Relaxed structures: ZrTaNbMoS8

In ZrTaNbMoS8, every Nb atom was replaced by V or Re. Each began in the structure of ZrTaNbMoS8, and the atoms and the lattice relaxed within its symmetry.

ZrTaVMoS8 (Pmm2), spin-polarized, relaxed in rVV10:
{"group": "Pmm2", "cell": {"a": 3.352, "b": 12.18, "c": 5.824}, "sites": [["Mo", "1d", 0.5, 0.5, 0.1623], ["S", "2g", 0, 0.1237, 0.6901], ["S", "2g", 0, 0.374, 0.327], ["S", "2h", 0.5, 0.1311, 0.1515], ["S", "2h", 0.5, 0.3722, 0.8331], ["Ta", "1b", 0, 0.5, 0.6657], ["V", "1c", 0.5, 0, 0.8385], ["Zr", "1a", 0, 0, 0.33]]}

ZrTaVMoS8 (Pmm2), spin-polarized, relaxed in HSE06+D3(BJ):
{"group": "Pmm2", "cell": {"a": 3.268, "b": 11.758, "c": 5.665}, "sites": [["Mo", "1d", 0.5, 0.5, 0.1632], ["S", "2g", 0, 0.1263, 0.6898], ["S", "2g", 0, 0.3722, 0.3278], ["S", "2h", 0.5, 0.1333, 0.1477], ["S", "2h", 0.5, 0.3694, 0.8364], ["Ta", "1b", 0, 0.5, 0.6707], ["V", "1c", 0.5, 0, 0.833], ["Zr", "1a", 0, 0, 0.3297]]}

ZrTaReMoS8 (Pmm2), relaxed in rVV10:
{"group": "Pmm2", "cell": {"a": 3.322, "b": 12.282, "c": 5.8}, "sites": [["Mo", "1d", 0.5, 0.5, 0.1629], ["Re", "1c", 0.5, 0, 0.8405], ["S", "2g", 0, 0.1253, 0.6877], ["S", "2g", 0, 0.3745, 0.3278], ["S", "2h", 0.5, 0.1325, 0.1527], ["S", "2h", 0.5, 0.3727, 0.8339], ["Ta", "1b", 0, 0.5, 0.6663], ["Zr", "1a", 0, 0, 0.3259]]}

ZrTaReMoS8 (Pmm2), relaxed in HSE06+D3(BJ):
{"group": "Pmm2", "cell": {"a": 3.223, "b": 11.789, "c": 5.64}, "sites": [["Mo", "1d", 0.5, 0.5, 0.1635], ["Re", "1c", 0.5, 0, 0.8386], ["S", "2g", 0, 0.1283, 0.6871], ["S", "2g", 0, 0.3719, 0.3287], ["S", "2h", 0.5, 0.1363, 0.1496], ["S", "2h", 0.5, 0.3689, 0.8368], ["Ta", "1b", 0, 0.5, 0.6702], ["Zr", "1a", 0, 0, 0.3235]]}
